Relaxed structures: Li7TaO6

In Li7TaO6, one Li atom in 28 (site 1 of 3) was replaced by Fe, Cu or Pt. All runs used one cell of 56 atoms, in which the atoms and the lattice relaxed.

Li7TaO6 (R3), relaxed in r2SCAN:
{"group": "R3", "cell": {"a": 5.516, "c": 14.575}, "sites": [["Li", "3a", 0, 0, 0.0006], ["Li", "9b", 0.056, 0.3393, 0.8721], ["Li", "9b", 0.0625, 0.683, 0.1032], ["O", "9b", 0.0099, 0.7154, 0.5724], ["O", "9b", 0.0206, 0.3888, 0.4019], ["Ta", "3a", 0, 0, 0.6532]]}

Li7TaO6 (R3), relaxed in r2SCAN+rVV10:
{"group": "R3", "cell": {"a": 5.5, "c": 14.539}, "sites": [["Li", "3a", 0, 0, 0.0001], ["Li", "9b", 0.0065, 0.3893, 0.4613], ["Li", "9b", 0.0166, 0.7294, 0.5634], ["O", "9b", 0.0481, 0.6768, 0.0942], ["O", "9b", 0.0547, 0.3534, 0.9313], ["Ta", "3a", 0, 0, 0.3467]]}

Fe substituting for Li (site 1 of 3) in Li7TaO6 (R3), 1 in 28, spin-polarized, relaxed in r2SCAN:
{"group": "R3", "cell": {"a": 11.017, "c": 14.682}, "sites": [["Fe", "3a", 0, 0, 0.0072], ["Li", "9b", 0.0262, 0.8575, 0.1336], ["Li", "9b", 0.0287, 0.3579, 0.1277], ["Li", "9b", 0.0292, 0.1884, 0.8901], ["Li", "9b", 0.0313, 0.6888, 0.8973], ["Li", "9b", 0.141, 0.6699, 0.129], ["Li", "9b", 0.1433, 0.0072, 0.5651], ["Li", "9b", 0.1582, 0.4678, 0.8993], ["Li", "9b", 0.163, 0.14, 0.7898], ["Li", "9b", 0.1655, 0.3346, 0.333], ["O", "9b", 0.0008, 0.6434, 0.4279], ["O", "9b", 0.0053, 0.1474, 0.4289], ["O", "9b", 0.0102, 0.8151, 0.5993], ["O", "9b", 0.0127, 0.3195, 0.5972], ["O", "9b", 0.0179, 0.8613, 0.2668], ["O", "9b", 0.0182, 0.1917, 0.7574], ["O", "9b", 0.1702, 0.4825, 0.7628], ["O", "9b", 0.1773, 0.1527, 0.9264], ["Ta", "3a", 0, 0, 0.349], ["Ta", "9b", 0.169, 0.3381, 0.6793]]}

Fe substituting for Li (site 1 of 3) in Li7TaO6 (R3), 1 in 28, spin-polarized, relaxed in PBEsol:
{"group": "R3", "cell": {"a": 11.026, "c": 14.649}, "sites": [["Fe", "3a", 0, 0, 0.0055], ["Li", "9b", 0.0259, 0.8582, 0.133], ["Li", "9b", 0.0287, 0.358, 0.1274], ["Li", "9b", 0.0292, 0.1883, 0.8904], ["Li", "9b", 0.0316, 0.689, 0.8978], ["Li", "9b", 0.141, 0.6702, 0.1288], ["Li", "9b", 0.143, 0.007, 0.5657], ["Li", "9b", 0.1584, 0.4679, 0.8997], ["Li", "9b", 0.1624, 0.1398, 0.7892], ["Li", "9b", 0.1654, 0.3346, 0.3332], ["O", "9b", 0.0007, 0.6431, 0.428], ["O", "9b", 0.0054, 0.1475, 0.4289], ["O", "9b", 0.0103, 0.815, 0.5995], ["O", "9b", 0.0128, 0.3197, 0.5972], ["O", "9b", 0.0179, 0.8613, 0.267], ["O", "9b", 0.0181, 0.1917, 0.7571], ["O", "9b", 0.1701, 0.4826, 0.7626], ["O", "9b", 0.1769, 0.1523, 0.9267], ["Ta", "3a", 0, 0, 0.3491], ["Ta", "9b", 0.1691, 0.3386, 0.6793]]}

Fe substituting for Li (site 1 of 3) in Li7TaO6 (R3), 1 in 28, spin-polarized, relaxed in r2SCAN+rVV10:
{"group": "R3", "cell": {"a": 10.983, "c": 14.647}, "sites": [["Fe", "3a", 0, 0, 0.0075], ["Li", "9b", 0.0263, 0.8573, 0.1338], ["Li", "9b", 0.0286, 0.3576, 0.1278], ["Li", "9b", 0.0292, 0.1884, 0.8897], ["Li", "9b", 0.0314, 0.6888, 0.8973], ["Li", "9b", 0.1413, 0.6702, 0.1292], ["Li", "9b", 0.1434, 0.0074, 0.5653], ["Li", "9b", 0.1583, 0.4678, 0.8993], ["Li", "9b", 0.1627, 0.14, 0.7895], ["Li", "9b", 0.1654, 0.3344, 0.3337], ["O", "9b", 0.0007, 0.6438, 0.4278], ["O", "9b", 0.0054, 0.1479, 0.429], ["O", "9b", 0.0099, 0.8151, 0.5992], ["O", "9b", 0.0125, 0.3199, 0.5971], ["O", "9b", 0.0178, 0.861, 0.2668], ["O", "9b", 0.0178, 0.1915, 0.7572], ["O", "9b", 0.1703, 0.483, 0.763], ["O", "9b", 0.1769, 0.1526, 0.9261], ["Ta", "3a", 0, 0, 0.3489], ["Ta", "9b", 0.1691, 0.3384, 0.6791]]}

Cu substituting for Li (site 1 of 3) in Li7TaO6 (R3), 1 in 28, relaxed in r2SCAN:
{"group": "R3", "cell": {"a": 11.1, "c": 14.561}, "sites": [["Cu", "3a", 0, 0, 0.9878], ["Li", "9b", 0.0282, 0.862, 0.1259], ["Li", "9b", 0.0285, 0.36, 0.1281], ["Li", "9b", 0.0309, 0.6863, 0.8963], ["Li", "9b", 0.0323, 0.1945, 0.897], ["Li", "9b", 0.1423, 0.6701, 0.1273], ["Li", "9b", 0.1426, 0.0078, 0.5631], ["Li", "9b", 0.1577, 0.4681, 0.8977], ["Li", "9b", 0.1641, 0.1385, 0.7962], ["Li", "9b", 0.1667, 0.8328, 0.3324], ["O", "9b", 0.0053, 0.1468, 0.4274], ["O", "9b", 0.0055, 0.648, 0.4274], ["O", "9b", 0.0095, 0.8171, 0.5985], ["O", "9b", 0.0105, 0.3142, 0.5989], ["O", "9b", 0.018, 0.8621, 0.2646], ["O", "9b", 0.0196, 0.189, 0.762], ["O", "9b", 0.1667, 0.4737, 0.7635], ["O", "9b", 0.1779, 0.6949, 0.5973], ["Ta", "3a", 0, 0, 0.3464], ["Ta", "9b", 0.0037, 0.5022, 0.3482]]}

Cu substituting for Li (site 1 of 3) in Li7TaO6 (R3), 1 in 28, relaxed in PBEsol:
{"group": "R3", "cell": {"a": 11.13, "c": 14.514}, "sites": [["Cu", "3a", 0, 0, 0.9771], ["Li", "9b", 0.0279, 0.8633, 0.1232], ["Li", "9b", 0.0294, 0.3605, 0.1277], ["Li", "9b", 0.0312, 0.6863, 0.8967], ["Li", "9b", 0.0337, 0.1989, 0.8983], ["Li", "9b", 0.1421, 0.0078, 0.5631], ["Li", "9b", 0.1423, 0.6702, 0.1267], ["Li", "9b", 0.1576, 0.4691, 0.8979], ["Li", "9b", 0.1631, 0.1377, 0.7976], ["Li", "9b", 0.1663, 0.8316, 0.3327], ["O", "9b", 0.0052, 0.1466, 0.4272], ["O", "9b", 0.007, 0.6487, 0.4277], ["O", "9b", 0.0096, 0.3125, 0.5993], ["O", "9b", 0.0099, 0.8174, 0.5985], ["O", "9b", 0.0176, 0.862, 0.2644], ["O", "9b", 0.0193, 0.1885, 0.7631], ["O", "9b", 0.1654, 0.4721, 0.7636], ["O", "9b", 0.1772, 0.6945, 0.599], ["Ta", "3a", 0, 0, 0.3461], ["Ta", "9b", 0.0053, 0.5027, 0.3489]]}

Cu substituting for Li (site 1 of 3) in Li7TaO6 (R3), 1 in 28, relaxed in r2SCAN+rVV10:
{"group": "R3", "cell": {"a": 11.062, "c": 14.529}, "sites": [["Cu", "3a", 0, 0, 0.9907], ["Li", "9b", 0.0282, 0.8615, 0.1264], ["Li", "9b", 0.0283, 0.3597, 0.1282], ["Li", "9b", 0.031, 0.6864, 0.8962], ["Li", "9b", 0.0324, 0.1936, 0.8967], ["Li", "9b", 0.1426, 0.6706, 0.1274], ["Li", "9b", 0.1426, 0.0079, 0.5631], ["Li", "9b", 0.1576, 0.4678, 0.8978], ["Li", "9b", 0.1639, 0.1386, 0.7958], ["Li", "9b", 0.1668, 0.833, 0.3331], ["O", "9b", 0.0052, 0.6482, 0.4273], ["O", "9b", 0.0055, 0.1474, 0.4274], ["O", "9b", 0.0093, 0.8171, 0.5984], ["O", "9b", 0.0104, 0.3147, 0.5986], ["O", "9b", 0.0179, 0.8617, 0.2645], ["O", "9b", 0.0193, 0.1888, 0.7617], ["O", "9b", 0.1671, 0.4745, 0.7635], ["O", "9b", 0.178, 0.6945, 0.5968], ["Ta", "3a", 0, 0, 0.3463], ["Ta", "9b", 0.0032, 0.502, 0.3478]]}

Pt substituting for Li (site 1 of 3) in Li7TaO6 (R3), 1 in 28, spin-polarized, relaxed in r2SCAN:
56
Lattice="-0.1125 6.5232 4.9091 -5.5177 -3.0833 4.8027 5.6593 -3.2951 4.8246" pbc="T T T"
Li -0.582 -1.54 2.93
Li -1.158 1.4 3.04
Li 1.665 0.207 3.063
O -1.973 -0.216 3.402
O 1.177 -1.687 3.513
O 0.74 1.752 3.536
Ta -2.675 -1.585 4.62
Ta 0.027 3.246 4.571
Ta 2.797 -1.557 4.713
Li 0.161 -3.095 4.845
Li 2.768 1.683 4.917
O -3.42 -0.053 5.713
O -1.056 -1.675 5.791
O 2.044 -0.026 5.835
O 1.593 3.138 5.837
O -0.676 4.843 5.84
O 1.85 -2.908 5.906
O -1.004 2.003 5.852
O -3.474 -2.887 5.976
O 4.289 -1.586 5.987
Li 3.748 -3.488 6.273
Li -4.945 -1.244 6.293
Li -1.512 0.2 6.262
Li 0.799 1.388 6.347
Li -2.108 3.625 6.288
Li -1.747 -3.444 6.365
Li 0.749 -1.327 6.412
Li 3.938 0.169 6.454
Li 1.22 4.924 6.463
Li -3.379 0.003 7.653
Li -3.866 2.909 7.745
Li -0.564 -4.745 7.831
Li -1.016 -1.759 7.846
Li -1.148 1.981 7.827
Li 1.76 -2.926 7.931
Li 2.128 0.116 7.885
Li 4.489 1.925 7.868
Li 1.677 3.038 7.903
O -4.754 1.247 7.955
O 1.262 -4.863 8.32
O -1.919 -3.307 8.309
O -1.599 0.041 8.289
O 0.736 1.504 8.303
O -2.039 3.582 8.302
O 0.846 -1.302 8.395
O 3.939 -0.026 8.422
O 3.477 3.539 8.413
Ta -0.016 0.142 9.509
Pt -5.386 3.407 9.591
Li 2.89 -1.39 9.716
O 1.655 -0.044 10.649
O -1.006 -1.153 10.702
O -0.663 1.641 10.709
Li 0.883 -1.951 10.9
Li -2.087 0.411 11.21
Li 1.225 1.789 11.26

Pt substituting for Li (site 1 of 3) in Li7TaO6 (R3), 1 in 28, spin-polarized, relaxed in PBEsol:
56
Lattice="-0.1227 6.5093 4.9072 -5.5072 -3.069 4.8024 5.6601 -3.299 4.8254" pbc="T T T"
Li -0.587 -1.528 2.984
Li 1.658 0.199 3.117
Li -1.153 1.399 3.082
O -1.982 -0.22 3.429
O 1.182 -1.703 3.541
O 0.748 1.761 3.566
Ta -2.711 -1.616 4.625
Ta 0.031 3.281 4.572
Ta 2.811 -1.571 4.728
Li 0.168 -3.098 4.846
O -3.442 -0.067 5.699
O -1.063 -1.685 5.777
O 2.052 -0.032 5.828
O -1.009 2.017 5.832
O 1.592 3.151 5.838
O 1.863 -2.916 5.917
O -0.666 4.862 5.862
O -3.474 -2.887 6.029
O 4.302 -1.604 6.006
Li -1.515 0.194 6.203
Li 3.762 -3.486 6.3
Li -4.941 -1.244 6.326
Li 0.792 1.39 6.318
Li -2.107 3.638 6.273
Li -1.735 -3.443 6.365
Li 0.749 -1.332 6.402
Li 3.944 0.161 6.451
Li 1.212 4.907 6.503
Li -3.375 0.012 7.639
Li -3.871 2.911 7.709
Li -0.559 -4.74 7.837
Li -1.019 -1.755 7.835
Li -1.154 1.975 7.808
Li 1.769 -2.931 7.945
Li 2.127 0.124 7.883
O -4.759 1.258 7.914
Li 4.494 1.922 7.851
Li 1.684 3.022 7.911
O 1.253 -4.89 8.298
O -1.9 -3.31 8.316
O -1.6 0.04 8.271
O 0.729 1.501 8.283
O -2.06 3.566 8.292
O 0.847 -1.308 8.39
O 3.94 -0.007 8.426
O 3.485 3.516 8.419
Ta -0.021 0.142 9.491
Pt -5.35 3.396 9.597
Li -2.745 -1.382 9.708
Li 2.886 -1.371 9.704
O 1.657 -0.04 10.623
O -1.008 -1.147 10.687
O -0.664 1.639 10.694
Li 0.874 -1.961 10.856
Li -2.08 0.417 11.199
Li 1.221 1.775 11.244

Pt substituting for Li (site 1 of 3) in Li7TaO6 (R3), 1 in 28, spin-polarized, relaxed in r2SCAN+rVV10:
56
Lattice="-0.1132 6.4967 4.8984 -5.498 -3.0733 4.7969 5.6341 -3.2829 4.8141" pbc="T T T"
Li -0.584 -1.537 2.939
Li 1.656 0.203 3.076
Li -1.147 1.396 3.054
O -1.964 -0.215 3.408
O 1.171 -1.685 3.515
O 0.747 1.748 3.544
Ta -2.676 -1.59 4.616
Ta 0.027 3.255 4.565
Ta 2.791 -1.556 4.711
Li 0.154 -3.096 4.83
O -3.419 -0.057 5.7
O -1.053 -1.675 5.782
O 2.034 -0.026 5.823
O -1.004 1.995 5.831
O 1.59 3.14 5.829
O -0.681 4.827 5.846
O 1.846 -2.906 5.899
O -3.47 -2.878 5.986
O 4.279 -1.584 5.988
Li -1.508 0.196 6.237
Li 3.733 -3.48 6.278
Li -4.924 -1.249 6.303
Li 0.792 1.385 6.322
Li -2.106 3.608 6.272
Li -1.743 -3.432 6.36
Li 0.743 -1.328 6.399
Li 3.923 0.171 6.441
Li 1.212 4.909 6.468
Li -3.37 0.001 7.633
Li -3.854 2.892 7.722
Li -0.565 -4.724 7.812
Li -1.013 -1.754 7.829
Li 4.468 1.917 7.836
Li -1.149 1.967 7.8
Li 1.75 -2.921 7.918
Li 2.115 0.122 7.864
O -4.741 1.24 7.92
Li 1.674 3.024 7.887
O 1.248 -4.853 8.295
O -1.908 -3.297 8.301
O -1.6 0.04 8.265
O 0.728 1.503 8.281
O -2.036 3.555 8.287
O 0.844 -1.303 8.379
O 3.917 -0.01 8.403
O 3.47 3.518 8.394
Ta -0.022 0.143 9.488
Pt -5.369 3.384 9.573
Li -2.749 -1.394 9.688
Li 2.865 -1.388 9.687
O 1.647 -0.043 10.625
O -1.011 -1.151 10.675
O -0.668 1.638 10.688
Li 0.868 -1.956 10.859
Li -2.085 0.41 11.187
Li 1.22 1.779 11.236
